Relaxed structures: Ta6GeSi

Biaxial strain was applied to Ta6GeSi in the (110) plane. Positive strain is tensile. The atoms and the rest of the lattice relaxed, so that the only stress is the imposed one.

Ta6GeSi (Pm-3), relaxed in PBEsol (Quantum ESPRESSO):
{"group": "Pm-3", "cell": {"a": 5.091}, "sites": [["Ge", "1b", 0.5, 0.5, 0.5], ["Si", "1a", 0, 0, 0], ["Ta", "6f", 0, 0.5, 0.2476]]}

Ta6GeSi (Pm-3), -1% biaxial strain in the (110) plane, relaxed in PBEsol (Quantum ESPRESSO):
{"group": "P2/m", "cell": {"a": 5.09, "b": 5.04, "c": 5.091, "beta": 91.13}, "sites": [["Ge", "1h", 0.5, 0.5, 0.5], ["Si", "1a", 0, 0, 0], ["Ta", "2j", 0.5, 0.2477, 0], ["Ta", "2m", 0.247, 0, 0.5024], ["Ta", "2n", 0.0011, 0.5, 0.7519]]}

Ta6GeSi (Pm-3), -0.5% biaxial strain in the (110) plane, relaxed in PBEsol (Quantum ESPRESSO):
{"group": "P2/m", "cell": {"a": 5.09, "b": 5.066, "c": 5.091, "beta": 90.56}, "sites": [["Ge", "1h", 0.5, 0.5, 0.5], ["Si", "1a", 0, 0, 0], ["Ta", "2k", 0, 0.2476, 0.5], ["Ta", "2m", 0.4984, 0, 0.7528], ["Ta", "2n", 0.2479, 0.5, 0.9996]]}

Ta6GeSi (Pm-3), +0.5% biaxial strain in the (110) plane, relaxed in PBEsol (Quantum ESPRESSO):
{"group": "P2/m", "cell": {"a": 5.091, "b": 5.116, "c": 5.091, "beta": 90.58}, "sites": [["Ge", "1h", 0.5, 0.5, 0.5], ["Si", "1a", 0, 0, 0], ["Ta", "2k", 0, 0.2475, 0.5], ["Ta", "2m", 0.4979, 0, 0.7519], ["Ta", "2n", 0.2472, 0.5, 0.9994]]}

Ta6GeSi (Pm-3), +1% biaxial strain in the (110) plane, relaxed in PBEsol (Quantum ESPRESSO):
{"group": "P2/m", "cell": {"a": 5.091, "b": 5.142, "c": 5.091, "beta": 91.15}, "sites": [["Ge", "1h", 0.5, 0.5, 0.5], ["Si", "1a", 0, 0, 0], ["Ta", "2k", 0, 0.2475, 0.5], ["Ta", "2m", 0.4963, 0, 0.7512], ["Ta", "2n", 0.2467, 0.5, 0.9985]]}

Ta6GeSi (Pm-3), +1% biaxial strain in the (110) plane, other dimensions held, relaxed in PBEsol (Quantum ESPRESSO):
{"group": "P2/m", "cell": {"a": 5.117, "b": 5.142, "c": 5.117, "beta": 90.57}, "sites": [["Ge", "1h", 0.5, 0.5, 0.5], ["Si", "1a", 0, 0, 0], ["Ta", "2k", 0, 0.2475, 0.5], ["Ta", "2m", 0.4973, 0, 0.7518], ["Ta", "2n", 0.2472, 0.5, 0.9996]]}
